Tetragonal HfTaSi2 from first principles

This crystal was derived from HfTaC2 (P4/mmm; itself made from TaC by substitution) by replacing C by Si.

How was it computed?
We optimised the atoms and lattice with plane-wave r2SCAN in VASP, keeping the symmetry. For comparison we relaxed it with PBEsol (VASP), the machine-learned potential MACE-MPA-0 and LDA (GPAW).

Computing times, on virtual CPUs of a shared Intel Xeon server
Method | k-points | One run
r2SCAN (VASP) | 11×11×8 | not given
r2SCAN (GPAW) | 11×11×8 | 2.3 min on 2 CPUs
PBEsol (VASP) | 11×11×8 | not given
LDA (GPAW) | 11×11×8 | 85 s on 2 CPUs
rSCAN (GPAW) | 11×11×8 | 2.3 min on 2 CPUs
MACE-MPA-0 | n/a | under 1 s on 1 CPU
One run is the wall time to compute the 4-atom cell from scratch, at fixed geometry with those k-points, plus any analysis of its bands, orbitals and charges, which differs between methods.

The Fermi velocity is from interpolated bands, which at times puts it 10 to 20% too low. The density of states is a broadened average over interpolated bands, and can be 20% or more from the value at the Fermi level itself.

What does the calculation predict?
Formation energy (eV/atom): r2SCAN gives −0.307, PBEsol gives −0.329, MACE-MPA-0 gives −0.342, LDA gives −0.332
Volume per atom (Å³): r2SCAN gives 17.86, PBEsol gives 17.51, MACE-MPA-0 gives 17.73, LDA gives 17.15
Bulk modulus (GPa): r2SCAN gives 145, PBEsol gives 148, MACE-MPA-0 gives 130
Density of states at E_F (states/eV per atom): r2SCAN gives 0.48, PBEsol gives 0.53, LDA gives 0.53
Shear modulus (GPa): r2SCAN gives 66, PBEsol gives 60, MACE-MPA-0 gives 72
Debye temperature from elasticity (K): r2SCAN gives 334, PBEsol gives 316, MACE-MPA-0 gives 346
Highest phonon at Γ (cm⁻¹): PBEsol gives 394, MACE-MPA-0 gives 332
Mean Fermi velocity (10⁵ m/s): r2SCAN gives 5.4, PBEsol gives 4.9, LDA gives 4.7

It has no band gap in r2SCAN, and the states at the Fermi level are mainly Ta d and Hf d.

What is known of its stability?
At 0 K, PBEsol finds no imaginary vibration at the zone centre.

Where are the atoms?
Tetragonal, P4/mmm (No. 123), with a = 3.700 Å, c = 5.218 Å
Si 1b (0, 0, 1/2), 1c (1/2, 1/2, 0)
Hf 1d (1/2, 1/2, 1/2)
Ta 1a (0, 0, 0)